Relaxed structures: Ta2WMoO11

Sheets with different numbers of (0001) layers were taken from layered Ta2WMoO11, stacked as in the bulk. Each sheet stands free in vacuum, and its atoms and in-plane lattice relaxed.

Ta2WMoO11 (R3m), relaxed in optB88-vdW (SIESTA):
{"group": "R3m", "cell": {"a": 5.704, "c": 24.66}, "sites": [["Mo", "3a", 0, 0, 0.1172], ["O", "3a", 0, 0, 0.1874], ["O", "3a", 0, 0, 0.8119], ["O", "9b", 0.0002, 0.5001, 0.0001], ["O", "9b", 0.0132, 0.5066, 0.2405], ["O", "9b", 0.1726, 0.3451, 0.0928], ["Ta", "3a", 0, 0, 0.3738], ["Ta", "3a", 0, 0, 0.6267], ["W", "3a", 0, 0, 0.8828]]}

A sheet of Ta2WMoO11 (R3m), 1 layer, relaxed in r2SCAN+rVV10 (our DFT code):
15
Lattice="5.6701 0 0 -2.8351 4.9105 0 0 0 22.3133" pbc="T T F"
O 0 0 6.599
Mo 0 0 8.276
O 1.466 0.847 8.871
O 4.204 0.847 8.871
O 2.835 3.217 8.871
Ta 2.835 1.637 10.157
O 2.835 0 11.144
O -1.418 2.455 11.144
O 1.418 2.455 11.144
Ta 0 3.274 12.13
O 0 1.699 13.419
O -1.364 4.061 13.419
O 1.364 4.061 13.419
W 0 0 14.015
O 0 0 15.713

A sheet of Ta2WMoO11 (R3m), 1 layer, relaxed in rVV10 (our DFT code):
15
Lattice="5.7363 0 0 -2.8681 4.9677 0 0 0 22.3133" pbc="T T F"
O 0 0 6.538
Mo 0 0 8.238
O 1.482 0.856 8.842
O 4.254 0.856 8.842
O 2.868 3.256 8.842
Ta 2.868 1.656 10.143
O 2.868 0 11.144
O -1.434 2.484 11.144
O 1.434 2.484 11.144
Ta 0 3.312 12.144
O 0 1.719 13.448
O -1.379 4.108 13.448
O 1.379 4.108 13.448
W 0 0 14.054
O 0 0 15.775

A sheet of Ta2WMoO11 (R3m), 1 layer, relaxed in optB88-vdW (SIESTA):
15
Lattice="5.7123 0 0 -2.8561 4.947 0 0 0 22.3133" pbc="T T F"
O 0 0 6.544
Mo 0 0 8.253
O 1.484 0.857 8.851
O 4.228 0.857 8.851
O 2.856 3.233 8.851
Ta 2.856 1.649 10.148
O 2.856 0 11.144
O -1.428 2.473 11.144
O 1.428 2.473 11.144
Ta 0 3.298 12.139
O 0 1.72 13.439
O -1.367 4.087 13.439
O 1.367 4.087 13.439
W 0 0 14.04
O 0 0 15.766

A sheet of Ta2WMoO11 (R3m), 2 layers, relaxed in r2SCAN+rVV10 (our DFT code):
30
Lattice="5.6563 0 0 -2.8282 4.8985 0 0 0 30.7152" pbc="T T F"
O 0 0 6.636
Mo 0 0 8.314
O 1.464 0.845 8.913
O 4.192 0.845 8.913
O 2.828 3.208 8.913
Ta 2.828 1.633 10.204
O -1.412 2.45 11.19
O 1.412 2.45 11.19
O 0 4.896 11.19
Ta 0 3.266 12.179
O 0 1.687 13.467
O -1.367 4.055 13.467
O 1.367 4.055 13.467
W 0 0 14.073
O 2.828 1.633 14.919
O 0 0 15.793
Mo 2.828 1.633 16.623
O -1.373 2.473 17.225
O 1.373 2.473 17.225
O 0 4.851 17.225
Ta 0 3.266 18.51
O 0 1.636 19.5
O -1.411 4.081 19.5
O 1.411 4.081 19.5
Ta 0 0 20.485
O 1.359 0.785 21.778
O 4.297 0.785 21.778
O 2.828 3.329 21.778
W 2.828 1.633 22.379
O 2.828 1.633 24.077

A sheet of Ta2WMoO11 (R3m), 2 layers, relaxed in rVV10 (our DFT code):
30
Lattice="5.7238 0 0 -2.8619 4.9569 0 0 0 30.7152" pbc="T T F"
O 0 0 6.536
Mo 0 0 8.236
O 1.48 0.855 8.843
O 4.243 0.855 8.843
O 2.862 3.247 8.843
Ta 2.862 1.652 10.148
O -1.429 2.479 11.148
O 1.429 2.479 11.148
O 0 4.955 11.148
Ta 0 3.305 12.15
O 0 1.708 13.453
O -1.383 4.103 13.453
O 1.383 4.103 13.453
W 0 0 14.067
O 2.862 1.652 14.904
O 0 0 15.811
Mo 2.862 1.652 16.629
O -1.39 2.502 17.239
O 1.39 2.502 17.239
O 0 4.91 17.239
Ta 0 3.305 18.538
O 0 1.655 19.541
O -1.428 4.129 19.541
O 1.428 4.129 19.541
Ta 0 0 20.539
O 1.375 0.794 21.848
O 4.349 0.794 21.848
O 2.862 3.37 21.848
W 2.862 1.652 22.457
O 2.862 1.652 24.179

A sheet of Ta2WMoO11 (R3m), 2 layers, relaxed in optB88-vdW (SIESTA):
30
Lattice="5.7075 0 0 -2.8538 4.9429 0 0 0 30.7152" pbc="T T F"
O 0 0 6.626
Mo 0 0 8.335
O 1.484 0.857 8.934
O 4.224 0.857 8.934
O 2.854 3.23 8.934
Ta 2.854 1.648 10.233
O -1.425 2.472 11.226
O 1.425 2.472 11.226
O 0 4.941 11.226
Ta 0 3.295 12.222
O 0 1.712 13.519
O -1.371 4.087 13.519
O 1.371 4.087 13.519
W 0 0 14.122
O 2.854 1.648 14.841
O 0 0 15.869
Mo 2.854 1.648 16.575
O -1.377 2.5 17.173
O 1.377 2.5 17.173
O 0 4.885 17.173
Ta 0 3.295 18.468
O 0 1.65 19.464
O -1.425 4.118 19.464
O 1.425 4.118 19.464
Ta 0 0 20.456
O 1.365 0.788 21.758
O 4.343 0.788 21.758
O 2.854 3.367 21.758
W 2.854 1.648 22.359
O 2.854 1.648 24.085
